Relaxed structures: LaAlO3

Biaxial strain was applied to LaAlO3 in the (111) plane. Positive strain is tensile. The atoms and the rest of the lattice relaxed, so that the only stress is the imposed one.

LaAlO3 (Pm-3m), -2.4% biaxial strain in the (111) plane, relaxed in PBEsol (VASP):
{"group": "R-3m", "cell": {"a": 5.205, "c": 6.613}, "sites": [["Al", "3a", 0, 0, 0], ["La", "3b", 0, 0, 0.5], ["O", "9d", 0, 0.5, 0.5]]}

LaAlO3 (Pm-3m), -1.2% biaxial strain in the (111) plane, relaxed in PBEsol (VASP):
{"group": "R-3m", "cell": {"a": 5.269, "c": 6.571}, "sites": [["Al", "3a", 0, 0, 0], ["La", "3b", 0, 0, 0.5], ["O", "9d", 0, 0.5, 0.5]]}

LaAlO3 (Pm-3m), +1.2% biaxial strain in the (111) plane, relaxed in PBEsol (VASP):
{"group": "R-3m", "cell": {"a": 5.397, "c": 6.495}, "sites": [["Al", "3a", 0, 0, 0], ["La", "3b", 0, 0, 0.5], ["O", "9d", 0, 0.5, 0.5]]}

LaAlO3 (Pm-3m), +2.4% biaxial strain in the (111) plane, relaxed in PBEsol (VASP):
{"group": "R-3m", "cell": {"a": 5.461, "c": 6.46}, "sites": [["Al", "3a", 0, 0, 0], ["La", "3b", 0, 0, 0.5], ["O", "9d", 0, 0.5, 0.5]]}

LaAlO3 (Pm-3m), +2.4% biaxial strain in the (111) plane, other dimensions held, relaxed in PBEsol (VASP):
{"group": "R-3m", "cell": {"a": 5.461, "c": 6.532}, "sites": [["Al", "3a", 0, 0, 0], ["La", "3b", 0, 0, 0.5], ["O", "9d", 0, 0.5, 0.5]]}
